Relaxed structures: TiSi2C3

In TiSi2C3, one Ti atom in 8 (site 1 of 2) was replaced by Zr, Hf or Ta. All runs used one cell of 48 atoms, in which the atoms and the lattice relaxed.

TiSi2C3 (P3m1), relaxed in PBEsol (Quantum ESPRESSO):
{"group": "P3m1", "cell": {"a": 3.146, "c": 15.631}, "sites": [["C", "1a", 0, 0, 0.4561], ["C", "1a", 0, 0, 0.7949], ["C", "1b", "1/3", "2/3", 0.1371], ["C", "1b", "1/3", "2/3", 0.6141], ["C", "1c", "2/3", "1/3", 0.2959], ["C", "1c", "2/3", "1/3", 0.9536], ["Si", "1a", 0, 0, 0.3341], ["Si", "1b", "1/3", "2/3", 0.495], ["Si", "1c", "2/3", "1/3", 0.1735], ["Si", "1c", "2/3", "1/3", 0.8321], ["Ti", "1a", 0, 0, 0.6624], ["Ti", "1b", "1/3", "2/3", 0.005]]}

Zr substituting for Ti (site 1 of 2) in TiSi2C3 (P3m1), 1 in 8, relaxed in PBEsol (Quantum ESPRESSO):
{"group": "P3m1", "cell": {"a": 6.309, "c": 15.72}, "sites": [["C", "1a", 0, 0, 0.1974], ["C", "1a", 0, 0, 0.544], ["C", "1b", "1/3", "2/3", 0.0457], ["C", "1b", "1/3", "2/3", 0.705], ["C", "1c", "2/3", "1/3", 0.3875], ["C", "1c", "2/3", "1/3", 0.8618], ["C", "3d", 0.0001, 0.5001, 0.2043], ["C", "3d", 0.1667, 0.3334, 0.8628], ["C", "3d", 0.1741, 0.3482, 0.3893], ["C", "3d", 0.3327, 0.1663, 0.7047], ["C", "3d", 0.3349, 0.1674, 0.0442], ["C", "3d", 0.5003, 0.0006, 0.5462], ["Si", "1a", 0, 0, 0.6662], ["Si", "1b", "1/3", "2/3", 0.1669], ["Si", "1b", "1/3", "2/3", 0.8267], ["Si", "1c", "2/3", "1/3", 0.5065], ["Si", "3d", 0.1681, 0.3362, 0.5073], ["Si", "3d", 0.3329, 0.1664, 0.8265], ["Si", "3d", 0.3351, 0.1676, 0.1651], ["Si", "3d", 0.5001, 0.0002, 0.6672], ["Ti", "1c", "2/3", "1/3", 0.9929], ["Ti", "3d", 0.0001, 0.5, 0.3379], ["Ti", "3d", 0.1669, 0.3338, 0.9942], ["Zr", "1a", 0, 0, 0.3357]]}

Hf substituting for Ti (site 1 of 2) in TiSi2C3 (P3m1), 1 in 8, relaxed in PBEsol (Quantum ESPRESSO):
{"group": "P3m1", "cell": {"a": 6.31, "c": 15.708}, "sites": [["C", "1a", 0, 0, 0.1983], ["C", "1a", 0, 0, 0.5439], ["C", "1b", "1/3", "2/3", 0.0458], ["C", "1b", "1/3", "2/3", 0.7049], ["C", "1c", "2/3", "1/3", 0.3874], ["C", "1c", "2/3", "1/3", 0.8618], ["C", "3d", 0.0001, 0.5001, 0.2044], ["C", "3d", 0.1667, 0.3334, 0.8628], ["C", "3d", 0.1737, 0.3474, 0.3889], ["C", "3d", 0.3327, 0.1664, 0.7046], ["C", "3d", 0.3347, 0.1674, 0.0444], ["C", "3d", 0.5003, 0.0005, 0.546], ["Hf", "1a", 0, 0, 0.3358], ["Si", "1a", 0, 0, 0.6661], ["Si", "1b", "1/3", "2/3", 0.1671], ["Si", "1b", "1/3", "2/3", 0.8267], ["Si", "1c", "2/3", "1/3", 0.5065], ["Si", "3d", 0.168, 0.3361, 0.507], ["Si", "3d", 0.3329, 0.1664, 0.8265], ["Si", "3d", 0.335, 0.1675, 0.1653], ["Si", "3d", 0.5001, 0.0002, 0.667], ["Ti", "1c", "2/3", "1/3", 0.9931], ["Ti", "3d", 0.0002, 0.5001, 0.338], ["Ti", "3d", 0.1669, 0.3338, 0.9943]]}

Ta substituting for Ti (site 1 of 2) in TiSi2C3 (P3m1), 1 in 8, relaxed in PBEsol (Quantum ESPRESSO):
{"group": "P3m1", "cell": {"a": 6.297, "c": 15.682}, "sites": [["C", "1a", 0, 0, 0.2027], ["C", "1a", 0, 0, 0.5447], ["C", "1b", "1/3", "2/3", 0.046], ["C", "1b", "1/3", "2/3", 0.7043], ["C", "1c", "2/3", "1/3", 0.3865], ["C", "1c", "2/3", "1/3", 0.8624], ["C", "3d", 0.1667, 0.3334, 0.8627], ["C", "3d", 0.1677, 0.3354, 0.3875], ["C", "3d", 0.3333, 0.1666, 0.7043], ["C", "3d", 0.3336, 0.1668, 0.0454], ["C", "3d", 0.5, 0, 0.2044], ["C", "3d", 0.5001, 0.0003, 0.5448], ["Si", "1a", 0, 0, 0.6666], ["Si", "1b", "1/3", "2/3", 0.1671], ["Si", "1b", "1/3", "2/3", 0.8267], ["Si", "1c", "2/3", "1/3", 0.5054], ["Si", "3d", 0.1671, 0.3342, 0.5067], ["Si", "3d", 0.3334, 0.1667, 0.8267], ["Si", "3d", 0.3363, 0.1681, 0.1663], ["Si", "3d", 0.5001, 0.0002, 0.6667], ["Ta", "1a", 0, 0, 0.3361], ["Ti", "1c", "2/3", "1/3", 0.9944], ["Ti", "3d", 0.1668, 0.3337, 0.9947], ["Ti", "3d", 0.501, 0.002, 0.3371]]}
